Relaxed structures: Sb2SeSTe

In Sb2SeSTe, one Sb atom in 16 (next to 2 S, 1 Se and 3 Te) was replaced by Al, Ge or Pb. All runs used one cell of 40 atoms, in which the atoms and the lattice relaxed.

Al substituting for Sb (next to 2 S, 1 Se and 3 Te) in Sb2SeSTe (P2/m), 1 in 16, relaxed in PBE+D3(BJ):
40
Lattice="-4.0565 -2.342 9.5042 10.1092 -3.5204 -0.0163 2.0058 10.515 -0.0163" pbc="T T T"
Te 6.046 3.491 -0.01
Sb 6.028 -1.138 1.949
Sb 2.028 5.789 1.949
Sb 8.078 2.33 2.012
Sb 6.057 5.83 2.012
Sb 1.991 -1.188 2.134
Sb -0.033 2.319 2.134
Sb 4.067 2.348 2.114
Sb 10.164 5.868 2.053
S 8.098 -2.338 3.377
S 6.025 1.192 3.384
S 4.045 4.622 3.384
S 2.024 8.182 3.377
Se 8.155 4.709 3.541
Se 4.068 -2.329 3.583
Se 0.017 4.688 3.583
Se 1.964 1.134 3.679
Se 6.063 3.501 5.834
Se 8.066 -0.008 5.868
Se 4.026 6.989 5.868
Se -0.301 -0.174 6.121
S 4 0.008 6.059
S 2.007 3.461 6.059
S 6.245 -3.658 6.226
S -0.045 7.237 6.226
Sb 3.955 2.284 7.327
Al -2.155 -1.244 7.412
Sb 1.973 -1.21 7.435
Sb -0.061 2.313 7.435
Sb 8.099 2.392 7.383
Sb 6.121 5.818 7.383
Sb 6.078 -1.179 7.457
Sb 2.018 5.853 7.457
Te -3.942 -2.276 9.412
Te -0.078 -2.315 9.424
Te -2.044 1.09 9.424
Te 4.035 -2.347 9.477
Te 6.049 1.159 9.471
Te -0.015 4.668 9.477
Te 4.028 4.66 9.471

Ge substituting for Sb (next to 2 S, 1 Se and 3 Te) in Sb2SeSTe (P2/m), 1 in 16, relaxed in PBE+D3(BJ):
40
Lattice="-4.0857 -2.3589 9.4597 10.1026 -3.4727 -0.0327 2.0438 10.4854 -0.0327" pbc="T T T"
Te 8.104 0.03 -0.024
Te 6.08 3.51 -0.02
Te 4.078 7.003 -0.024
Sb 6.032 -1.099 1.912
Sb 2.064 5.774 1.912
Sb 10.229 5.906 1.94
Sb 4.086 2.359 2.054
Sb 8.082 2.36 2.084
Sb 6.084 5.819 2.084
Sb 1.985 -1.19 2.161
Sb -0.037 2.314 2.161
S 8.125 -2.311 3.388
S 6.076 1.199 3.396
S 4.077 4.662 3.396
S 2.061 8.192 3.388
Se 4.07 -2.311 3.62
Se 0.033 4.68 3.62
Se 8.127 4.692 3.579
Se 2.036 1.176 3.659
Se 8.03 -0.021 5.799
Se 6.026 3.479 5.799
Se 3.996 6.965 5.799
Se -0.137 -0.079 5.88
S 6.076 -3.558 6.015
S 3.997 -0.017 5.988
S 1.984 3.47 5.988
S -0.043 7.04 6.015
Ge -2.11 -1.218 7.264
Sb 6.022 -1.201 7.316
Sb 3.971 2.292 7.288
Sb 1.971 5.815 7.316
Sb 1.921 -1.198 7.4
Sb -0.077 2.263 7.4
Sb 8.088 2.366 7.355
Sb 6.093 5.821 7.355
Te -0.099 -2.328 9.432
Te -2.066 1.078 9.432
Te 6.026 1.152 9.398
Te 4.011 4.643 9.398
Te -4.016 -2.319 9.458

Pb substituting for Sb (next to 2 S, 1 Se and 3 Te) in Sb2SeSTe (P2/m), 1 in 16, relaxed in PBE+D3(BJ):
40
Lattice="-4.1059 -2.3705 9.4943 10.1647 -3.5006 -0.0301 2.0508 10.5532 -0.0301" pbc="T T T"
Te 4.08 0.004 0.024
Te 8.145 0.009 0.013
Te 2.043 3.531 0.024
Te 6.138 3.544 -0.028
Te 10.173 3.524 -0.007
Te 4.081 7.049 0.013
Te 8.139 7.048 -0.007
Sb 6.108 -1.106 2.036
Sb 4.091 2.362 1.992
Sb 2.097 5.843 2.036
Sb 10.234 5.909 1.99
Sb 1.989 -1.174 2.086
Sb -0.022 2.31 2.086
Sb 8.147 2.349 2.086
Sb 6.108 5.881 2.086
S 8.182 -2.343 3.409
S 6.125 1.174 3.403
S 4.079 4.717 3.403
S 2.062 8.257 3.409
Se 4.021 -2.305 3.6
Se 2.119 1.224 3.577
Se 0.015 4.634 3.6
Se 8.172 4.718 3.602
Se 8.062 -0.068 5.832
Se 0.138 0.08 5.825
Se 6.075 3.507 5.837
Se 3.972 7.016 5.832
S 5.837 -3.408 5.975
S 4.042 -0.004 6.049
S 2.017 3.502 6.049
S -0.032 6.759 5.975
Pb -2.106 -1.216 7.258
Sb 5.987 -1.19 7.349
Sb 1.963 5.78 7.349
Sb 2.001 -1.157 7.413
Sb -0.002 2.312 7.413
Sb 4.06 2.344 7.438
Sb 8.129 2.301 7.358
Sb 6.057 5.889 7.358
Te 8.093 4.673 9.427
